Monoclinic Nb2V2Pt from first principles

This crystal was built from V4Pt (R-3m) by making a 1 + 1 superlattice of V and Nb (11-20) planes ({110} on the underlying cubic axes), then rearranging the Nb and V atoms into a pattern of space group Pm.

We optimised the atoms and lattice with plane-wave r2SCAN in VASP, keeping the symmetry. For comparison we relaxed it with PBEsol (Quantum ESPRESSO) and the machine-learned potential PET-MAD-S 1.6.

Computing times, on virtual CPUs of a shared Intel Xeon server
Method | k-points | One run
r2SCAN (VASP) | 7×6×5 | not given
r2SCAN (GPAW) | 7×6×5 | 5.1 min on 8 CPUs
PBEsol (Quantum ESPRESSO) | 7×6×5 | not given
revTPSS (VASP) | 7×6×5 | not given
TASK (VASP) | 7×6×5 | not given
PET-MAD-S 1.6 | n/a | under 1 s on 1 CPU
One run is the wall time to compute the 10-atom cell from scratch, at fixed geometry with those k-points, plus any analysis of its bands, orbitals and charges, which differs between methods.

The density of states is a broadened average over interpolated bands, and can be 20% or more from the value at the Fermi level itself. The k-mesh alone can make changes of about 3% in the density of states, so its trend here is hardly resolved.

Property | Method and value
Formation energy (eV/atom) | r2SCAN gives −0.201, PBEsol gives −0.173, PET-MAD-S 1.6 gives −0.207
Volume per atom (Å³) | r2SCAN gives 15.57, PBEsol gives 15.18, PET-MAD-S 1.6 gives 15.60
Bulk modulus (GPa) | PET-MAD-S 1.6 gives 178
Density of states within 0.4 eV of E_F (states/eV per atom) | r2SCAN gives 1.07, PBEsol gives 1.12

It has no band gap in r2SCAN, and the states at the Fermi level are mainly V d and Nb d.

At 0 K, PET-MAD-S 1.6 finds no imaginary vibration in a supercell of 80 atoms. In r2SCAN another ordering, of space group Cm, lies 26 meV/atom lower.

Monoclinic, Pm (No. 6), with a = 5.193 Å, b = 4.473 Å, c = 6.845 Å, β = 101.7°
Nb 1a (0.396, 0, 0.797), 1a (0.809, 0, 0.590), 1b (0.313, 1/2, 0.107), 1b (0.706, 1/2, 0.910)
V 1b (0.910, 1/2, 0.311), 1a (0.604, 0, 0.205), 1b (0.104, 1/2, 0.696), 1a (0.186, 0, 0.404)
Pt 1a (0.005, 0, 0.017), 1b (0.496, 1/2, 0.498)